Relaxed structures: ScIrGa2

A uniaxial stress strained ScIrGa2 along [010]. Positive strain is tensile. Indices refer to the conventional cell of the ordered crystal (Cmcm). The atoms and the rest of the lattice relaxed, so that the only stress is the imposed one.

ScIrGa2 (Cmcm), relaxed in vdW-DF2 (VASP) (doubtful: it relaxed to a cell whose proportions differ from the given one's by over 8%):
{"group": "Cmcm", "cell": {"a": 4.189, "b": 9.837, "c": 7.198}, "sites": [["Ga", "8f", 0, 0.3665, 0.5468], ["Ir", "4c", 0, 0.2109, 0.25], ["Sc", "4c", 0, 0.0806, 0.75]]}

ScIrGa2 (Cmcm), relaxed in r2SCAN+D3(BJ)-ATM (our DFT code):
{"group": "Cmcm", "cell": {"a": 4.195, "b": 9.616, "c": 6.558}, "sites": [["Ga", "8f", 0, 0.3678, 0.5504], ["Ir", "4c", 0, 0.2028, 0.25], ["Sc", "4c", 0, 0.0832, 0.75]]}

ScIrGa2 (Cmcm), relaxed in HSE06 (our DFT code):
{"group": "Cmcm", "cell": {"a": 4.161, "b": 9.592, "c": 6.754}, "sites": [["Ga", "8f", 0, 0.3641, 0.5503], ["Ir", "4c", 0, 0.2064, 0.25], ["Sc", "4c", 0, 0.0793, 0.75]]}

ScIrGa2 (Cmcm), relaxed in LDA (SIESTA):
{"group": "Cmcm", "cell": {"a": 4.189, "b": 9.556, "c": 6.424}, "sites": [["Ga", "8f", 0, 0.3702, 0.5486], ["Ir", "4c", 0, 0.1997, 0.25], ["Sc", "4c", 0, 0.086, 0.75]]}

ScIrGa2 (Cmcm), -3% uniaxial strain along [010], relaxed in r2SCAN (our DFT code):
{"group": "Cmcm", "cell": {"a": 4.202, "b": 9.348, "c": 6.759}, "sites": [["Ga", "8f", 0, 0.3659, 0.5518], ["Ir", "4c", 0, 0.2055, 0.25], ["Sc", "4c", 0, 0.0822, 0.75]]}

ScIrGa2 (Cmcm), -3% uniaxial strain along [010], relaxed in PBEsol (our DFT code):
{"group": "Cmcm", "cell": {"a": 4.186, "b": 9.312, "c": 6.703}, "sites": [["Ga", "8f", 0, 0.367, 0.5515], ["Ir", "4c", 0, 0.2049, 0.25], ["Sc", "4c", 0, 0.0829, 0.75]]}

ScIrGa2 (Cmcm), -3% uniaxial strain along [010], relaxed in vdW-DF2 (VASP) (doubtful: it relaxed to a cell whose proportions differ from the given one's by over 8%):
{"group": "Cmcm", "cell": {"a": 4.18, "b": 9.542, "c": 7.433}, "sites": [["Ga", "8f", 0, 0.3644, 0.5469], ["Ir", "4c", 0, 0.2133, 0.25], ["Sc", "4c", 0, 0.0802, 0.75]]}

ScIrGa2 (Cmcm), -3% uniaxial strain along [010], relaxed in HSE06 (our DFT code):
{"group": "Cmcm", "cell": {"a": 4.131, "b": 9.299, "c": 6.978}, "sites": [["Ga", "8f", 0, 0.3624, 0.5504], ["Ir", "4c", 0, 0.2102, 0.25], ["Sc", "4c", 0, 0.0781, 0.75]]}

ScIrGa2 (Cmcm), -1.5% uniaxial strain along [010], relaxed in r2SCAN (our DFT code):
{"group": "Cmcm", "cell": {"a": 4.201, "b": 9.493, "c": 6.675}, "sites": [["Ga", "8f", 0, 0.3666, 0.5512], ["Ir", "4c", 0, 0.2042, 0.25], ["Sc", "4c", 0, 0.0826, 0.75]]}

ScIrGa2 (Cmcm), -1.5% uniaxial strain along [010], relaxed in PBEsol (our DFT code):
{"group": "Cmcm", "cell": {"a": 4.188, "b": 9.456, "c": 6.613}, "sites": [["Ga", "8f", 0, 0.3678, 0.5507], ["Ir", "4c", 0, 0.2034, 0.25], ["Sc", "4c", 0, 0.0835, 0.75]]}

ScIrGa2 (Cmcm), -1.5% uniaxial strain along [010], relaxed in vdW-DF2 (VASP) (doubtful: it relaxed to a cell whose proportions differ from the given one's by over 8%):
{"group": "Cmcm", "cell": {"a": 4.189, "b": 9.69, "c": 7.297}, "sites": [["Ga", "8f", 0, 0.3656, 0.547], ["Ir", "4c", 0, 0.2117, 0.25], ["Sc", "4c", 0, 0.0806, 0.75]]}

ScIrGa2 (Cmcm), -1.5% uniaxial strain along [010], relaxed in HSE06 (our DFT code):
{"group": "Cmcm", "cell": {"a": 4.135, "b": 9.443, "c": 6.886}, "sites": [["Ga", "8f", 0, 0.3631, 0.5502], ["Ir", "4c", 0, 0.2088, 0.25], ["Sc", "4c", 0, 0.0786, 0.75]]}

ScIrGa2 (Cmcm), +1.5% uniaxial strain along [010], relaxed in r2SCAN (our DFT code):
{"group": "Cmcm", "cell": {"a": 4.192, "b": 9.782, "c": 6.547}, "sites": [["Ga", "8f", 0, 0.3676, 0.5499], ["Ir", "4c", 0, 0.2032, 0.25], ["Sc", "4c", 0, 0.0826, 0.75]]}

ScIrGa2 (Cmcm), +1.5% uniaxial strain along [010], relaxed in PBEsol (our DFT code):
{"group": "Cmcm", "cell": {"a": 4.184, "b": 9.744, "c": 6.47}, "sites": [["Ga", "8f", 0, 0.3691, 0.5491], ["Ir", "4c", 0, 0.202, 0.25], ["Sc", "4c", 0, 0.0837, 0.75]]}

ScIrGa2 (Cmcm), +1.5% uniaxial strain along [010], relaxed in vdW-DF2 (VASP):
{"group": "Cmcm", "cell": {"a": 4.206, "b": 9.985, "c": 7.065}, "sites": [["Ga", "8f", 0, 0.3675, 0.5469], ["Ir", "4c", 0, 0.2094, 0.25], ["Sc", "4c", 0, 0.0807, 0.75]]}

ScIrGa2 (Cmcm), +1.5% uniaxial strain along [010], relaxed in HSE06 (our DFT code):
{"group": "Cmcm", "cell": {"a": 4.164, "b": 9.73, "c": 6.684}, "sites": [["Ga", "8f", 0, 0.3644, 0.5499], ["Ir", "4c", 0, 0.2054, 0.25], ["Sc", "4c", 0, 0.0794, 0.75]]}

ScIrGa2 (Cmcm), +3% uniaxial strain along [010], relaxed in r2SCAN (our DFT code):
{"group": "Cmcm", "cell": {"a": 4.185, "b": 9.926, "c": 6.488}, "sites": [["Ga", "8f", 0, 0.3682, 0.5495], ["Ir", "4c", 0, 0.2035, 0.25], ["Sc", "4c", 0, 0.0826, 0.75]]}

ScIrGa2 (Cmcm), +3% uniaxial strain along [010], relaxed in PBEsol (our DFT code):
{"group": "Cmcm", "cell": {"a": 4.179, "b": 9.888, "c": 6.405}, "sites": [["Ga", "8f", 0, 0.3699, 0.5486], ["Ir", "4c", 0, 0.2024, 0.25], ["Sc", "4c", 0, 0.084, 0.75]]}

ScIrGa2 (Cmcm), +3% uniaxial strain along [010], relaxed in vdW-DF2 (VASP):
{"group": "Cmcm", "cell": {"a": 4.216, "b": 10.132, "c": 6.954}, "sites": [["Ga", "8f", 0, 0.3686, 0.5469], ["Ir", "4c", 0, 0.2086, 0.25], ["Sc", "4c", 0, 0.0813, 0.75]]}

ScIrGa2 (Cmcm), +3% uniaxial strain along [010], relaxed in r2SCAN+D3(BJ)-ATM (our DFT code):
{"group": "Cmcm", "cell": {"a": 4.183, "b": 9.903, "c": 6.436}, "sites": [["Ga", "8f", 0, 0.3692, 0.5494], ["Ir", "4c", 0, 0.2028, 0.25], ["Sc", "4c", 0, 0.0833, 0.75]]}

ScIrGa2 (Cmcm), +3% uniaxial strain along [010], relaxed in HSE06 (our DFT code):
{"group": "Cmcm", "cell": {"a": 4.166, "b": 9.874, "c": 6.604}, "sites": [["Ga", "8f", 0, 0.3653, 0.5496], ["Ir", "4c", 0, 0.205, 0.25], ["Sc", "4c", 0, 0.0801, 0.75]]}

ScIrGa2 (Cmcm), +3% uniaxial strain along [010], relaxed in LDA (SIESTA):
{"group": "Cmcm", "cell": {"a": 4.177, "b": 9.843, "c": 6.306}, "sites": [["Ga", "8f", 0, 0.3715, 0.5471], ["Ir", "4c", 0, 0.1998, 0.25], ["Sc", "4c", 0, 0.0858, 0.75]]}

ScIrGa2 (Cmcm), +3% uniaxial strain along [010], other dimensions held, relaxed in r2SCAN (our DFT code):
{"group": "Cmcm", "cell": {"a": 4.196, "b": 9.926, "c": 6.611}, "sites": [["Ga", "8f", 0, 0.366, 0.5499], ["Ir", "4c", 0, 0.2045, 0.25], ["Sc", "4c", 0, 0.0811, 0.75]]}

ScIrGa2 (Cmcm), +3% uniaxial strain along [010], other dimensions held, relaxed in PBEsol (our DFT code):
{"group": "Cmcm", "cell": {"a": 4.186, "b": 9.888, "c": 6.54}, "sites": [["Ga", "8f", 0, 0.3677, 0.5491], ["Ir", "4c", 0, 0.2036, 0.25], ["Sc", "4c", 0, 0.0824, 0.75]]}

ScIrGa2 (Cmcm), +3% uniaxial strain along [010], other dimensions held, relaxed in vdW-DF2 (VASP) (doubtful: it relaxed to a cell whose proportions differ from the given one's by over 8%):
{"group": "Cmcm", "cell": {"a": 4.189, "b": 10.132, "c": 7.198}, "sites": [["Ga", "8f", 0, 0.366, 0.5462], ["Ir", "4c", 0, 0.2122, 0.25], ["Sc", "4c", 0, 0.0797, 0.75]]}

ScIrGa2 (Cmcm), +3% uniaxial strain along [010], other dimensions held, relaxed in HSE06 (our DFT code):
{"group": "Cmcm", "cell": {"a": 4.151, "b": 9.874, "c": 6.78}, "sites": [["Ga", "8f", 0, 0.3623, 0.5495], ["Ir", "4c", 0, 0.2075, 0.25], ["Sc", "4c", 0, 0.0776, 0.75]]}
